Relaxed structures: Hf4Se5Te3

The Se and Te atoms of Hf4Se5Te3 were arranged in different patterns on the sites that they share. All patterns used one cell of 12 atoms with 8 of these sites, and the atoms and the lattice relaxed.

Hf4Se5Te3 (Cm), Cm order with 33% unlike pairs, relaxed in PBE+D3(BJ) (VASP):
{"group": "Cm", "cell": {"a": 26.152, "b": 3.757, "c": 6.526, "beta": 104.38}, "sites": [["Hf", "2a", 0.0004, 0.5, 0.5005], ["Hf", "2a", 0.0009, 0, 0.0018], ["Hf", "2a", 0.2464, 0.5, 0.7409], ["Hf", "2a", 0.2473, 0, 0.2519], ["Se", "2a", 0.0623, 0, 0.7282], ["Se", "2a", 0.0628, 0.5, 0.2309], ["Se", "2a", 0.1857, 0, 0.5187], ["Se", "2a", 0.4387, 0.5, 0.2716], ["Se", "2a", 0.439, 0, 0.7733], ["Te", "2a", 0.1752, 0.5, 0.0077], ["Te", "2a", 0.32, 0, 0.9871], ["Te", "2a", 0.3214, 0.5, 0.4873]]}

Hf4Se5Te3 (Cm), Cm order with 54% unlike pairs, relaxed in PBE+D3(BJ) (VASP):
{"group": "Cm", "cell": {"a": 26.158, "b": 3.759, "c": 6.529, "beta": 103.35}, "sites": [["Hf", "2a", 0.2505, 0.5, 0.7604], ["Hf", "2a", 0.2515, 0, 0.2605], ["Hf", "2a", 0.496, 0.5, 0.9838], ["Hf", "2a", 0.4967, 0, 0.4919], ["Se", "2a", 0.058, 0.5, 0.8799], ["Se", "2a", 0.1905, 0.5, 0.3714], ["Se", "2a", 0.3123, 0.5, 0.1487], ["Se", "2a", 0.4354, 0.5, 0.595], ["Se", "2a", 0.4358, 0, 0.1018], ["Te", "2a", 0.07, 0, 0.3859], ["Te", "2a", 0.1774, 0, 0.8608], ["Te", "2a", 0.3238, 0, 0.6627]]}

Hf4Se5Te3 (Cm), Cm order with 50% unlike pairs, relaxed in PBE+D3(BJ) (VASP):
{"group": "Cm", "cell": {"a": 26.263, "b": 3.762, "c": 6.532, "beta": 103.65}, "sites": [["Hf", "2a", 0.0011, 0.5, 0.5089], ["Hf", "2a", 0.0014, 0, 0.0093], ["Hf", "2a", 0.2452, 0, 0.2319], ["Hf", "2a", 0.2471, 0.5, 0.7435], ["Se", "2a", 0.0619, 0, 0.7343], ["Se", "2a", 0.1846, 0.5, 0.0111], ["Se", "2a", 0.1868, 0, 0.5143], ["Se", "2a", 0.3086, 0, 0.9646], ["Se", "2a", 0.4403, 0.5, 0.2831], ["Te", "2a", 0.0741, 0.5, 0.2458], ["Te", "2a", 0.3187, 0.5, 0.471], ["Te", "2a", 0.4284, 0, 0.7752]]}

Hf4Se5Te3 (Cm), Cm order with 46% unlike pairs, relaxed in PBE+D3(BJ) (VASP):
{"group": "Cm", "cell": {"a": 26.19, "b": 3.78, "c": 6.538, "beta": 103.48}, "sites": [["Hf", "2a", 0.0036, 0, 0.0067], ["Hf", "2a", 0.0047, 0.5, 0.5157], ["Hf", "2a", 0.2473, 0.5, 0.7317], ["Hf", "2a", 0.2497, 0, 0.2526], ["Se", "2a", 0.064, 0.5, 0.2352], ["Se", "2a", 0.0651, 0, 0.7334], ["Se", "2a", 0.1864, 0, 0.5185], ["Se", "2a", 0.3105, 0.5, 0.4659], ["Se", "2a", 0.4421, 0, 0.7867], ["Te", "2a", 0.1774, 0.5, 0.0085], ["Te", "2a", 0.3198, 0, 0.975], ["Te", "2a", 0.4314, 0.5, 0.2772]]}
